Relaxed structures: PbCu3S2Se2

In PbCu3S2Se2, every S atom was replaced by O or Te. Each began in the structure of PbCu3S2Se2, and the atoms and the lattice relaxed within its symmetry.

PbCu3S2Se2 (Fmm2), relaxed in r2SCAN:
{"group": "Fmm2", "cell": {"a": 7.839, "b": 7.863, "c": 11.131}, "sites": [["Cu", "4a", 0, 0, 0.0016], ["Cu", "8b", 0.25, 0.25, 0.2285], ["Pb", "4a", 0, 0, 0.4912], ["S", "8d", 0.2271, 0, 0.1259], ["Se", "8c", 0, 0.2209, 0.8516]]}

PbCu3S2Se2 (Fmm2), relaxed in PBEsol:
{"group": "Fmm2", "cell": {"a": 7.784, "b": 7.791, "c": 11.041}, "sites": [["Cu", "4a", 0, 0, 0.998], ["Cu", "8b", 0.25, 0.25, 0.2715], ["Pb", "4a", 0, 0, 0.5085], ["S", "8c", 0, 0.225, 0.873], ["Se", "8d", 0.2181, 0, 0.1498]]}

PbCu3S2Se2 (Fmm2), relaxed in HSE06:
{"group": "Fmm2", "cell": {"a": 7.789, "b": 7.906, "c": 11.215}, "sites": [["Cu", "4a", 0, 0, 0.002], ["Cu", "8b", 0.25, 0.25, 0.228], ["Pb", "4a", 0, 0, 0.4896], ["S", "8d", 0.2349, 0, 0.1237], ["Se", "8c", 0, 0.2256, 0.855]]}

PbCu3O2Se2 (Fmm2), unstable to distortion according to a learned potential, relaxed in PBEsol:
{"group": "Fmm2", "cell": {"a": 6.574, "b": 6.834, "c": 13.22}, "sites": [["Cu", "4a", 0, 0, 0.8928], ["Cu", "8b", 0.25, 0.25, 0.2933], ["O", "8c", 0, 0.2368, 0.3831], ["Pb", "4a", 0, 0, 0.4988], ["Se", "8d", 0.1815, 0, 0.1754]]}

PbCu3O2Se2 (Fmm2), unstable to distortion according to a learned potential, relaxed in HSE06:
{"group": "Fmm2", "cell": {"a": 6.672, "b": 6.791, "c": 13.908}, "sites": [["Cu", "4a", 0, 0, 0.8944], ["Cu", "8b", 0.25, 0.25, 0.2944], ["O", "8c", 0, 0.2343, 0.3831], ["Pb", "4a", 0, 0, 0.4902], ["Se", "8d", 0.1747, 0, 0.1778]]}

PbCu3Te2Se2 (Fmm2), relaxed in PBEsol:
{"group": "Fmm2", "cell": {"a": 8.192, "b": 8.255, "c": 11.826}, "sites": [["Cu", "4a", 0, 0, 0.0256], ["Cu", "8b", 0.25, 0.25, 0.2506], ["Pb", "4a", 0, 0, 0.5193], ["Se", "8d", 0.2246, 0, 0.1506], ["Te", "8c", 0, 0.2181, 0.8739]]}

PbCu3Te2Se2 (Fmm2), relaxed in HSE06:
{"group": "Fmm2", "cell": {"a": 7.994, "b": 8.452, "c": 12.2}, "sites": [["Cu", "4a", 0, 0, 0.0242], ["Cu", "8b", 0.25, 0.25, 0.248], ["Pb", "4a", 0, 0, 0.5164], ["Se", "8d", 0.234, 0, 0.1489], ["Te", "8c", 0, 0.2238, 0.8804]]}
